Relaxed structures: TiIrO4

In TiIrO4, one O atom in 16 (next to 1 Ir and 2 Ti) was replaced by N, F or P. All runs used one cell of 24 atoms, in which the atoms and the lattice relaxed.

N substituting for O (next to 1 Ir and 2 Ti) in TiIrO4 (Pmmm), 1 in 16, relaxed in PBE (VASP):
24
Lattice="6.1795 0 0 0 -6.4663 0 -3.0897 0 -6.5456" pbc="T T T"
O -1.543 -5.201 -6.545
O 1.543 -5.201 -6.545
O -1.543 -1.266 -6.545
O 1.543 -1.266 -6.545
Ir 0 0 -6.536
Ir 3.09 0 -6.448
O 0 -3.233 -5.28
O 3.09 -3.233 -5.279
N 3.09 0 -4.581
O 0 0 -4.525
O -1.548 -4.482 -3.28
O 1.548 -4.482 -3.28
Ti 0 -3.233 -3.304
Ti 3.09 -3.233 -3.293
O -1.548 -1.984 -3.28
O 1.548 -1.984 -3.28
Ti 1.532 0 -3.233
Ti 4.647 0 -3.233
O 0 0 -1.989
O 3.09 0 -2.01
O 0 -3.233 -1.298
O 3.09 -3.233 -1.294
Ir 1.544 -3.233 -0.019
Ir 4.636 -3.233 -0.019

F substituting for O (next to 1 Ir and 2 Ti) in TiIrO4 (Pmmm), 1 in 16, relaxed in PBE (VASP):
24
Lattice="6.2168 0 0 0 -6.4382 0 -3.1084 0 -6.5645" pbc="T T T"
Ir 0 0 -6.556
O 0 -3.219 -5.276
O 3.108 -3.219 -5.28
O 0 0 -4.508
F 3.108 0 -4.539
O -1.562 -4.485 -3.301
O 1.562 -4.485 -3.301
Ti 0 -3.219 -3.31
Ti 3.108 -3.219 -3.295
O -1.562 -1.953 -3.301
O 1.562 -1.953 -3.301
Ti -1.475 0 -3.186
Ti 1.475 0 -3.186
O 0 0 -1.985
O 3.108 0 -2.043
O 0 -3.219 -1.324
O 3.108 -3.219 -1.313
O 1.557 -5.178 -0.002
O 4.66 -5.178 -0.002
Ir 1.554 -3.219 -0.016
Ir 4.662 -3.219 -0.016
O 1.557 -1.26 -0.002
O 4.66 -1.26 -0.002
Ir 0 0 -0.035

P substituting for O (next to 1 Ir and 2 Ti) in TiIrO4 (Pmmm), 1 in 16, relaxed in PBE (VASP):
24
Lattice="6.2616 0 0 0 -6.4302 0 -3.1308 0 -6.8463" pbc="T T T"
Ir 0 0 -6.805
O 3.131 -3.215 -5.578
O 0 -3.215 -5.511
P 3.131 0 -4.846
O 0 0 -4.703
Ti 0 -3.215 -3.596
O 1.582 -4.457 -3.405
O 4.68 -4.457 -3.405
O 1.582 -1.973 -3.405
O 4.68 -1.973 -3.405
Ti 3.131 -3.215 -3.252
Ti 1.476 0 -3.204
Ti 4.786 0 -3.204
O 0 0 -2.1
O 3.131 0 -2.08
O 3.131 -3.215 -1.354
O 0 -3.215 -1.347
O 1.585 -5.168 -0.071
O 4.676 -5.168 -0.071
O 1.585 -1.262 -0.071
O 4.676 -1.262 -0.071
Ir 0 0 -0.077
Ir 1.544 -3.215 -0.03
Ir 4.717 -3.215 -0.03
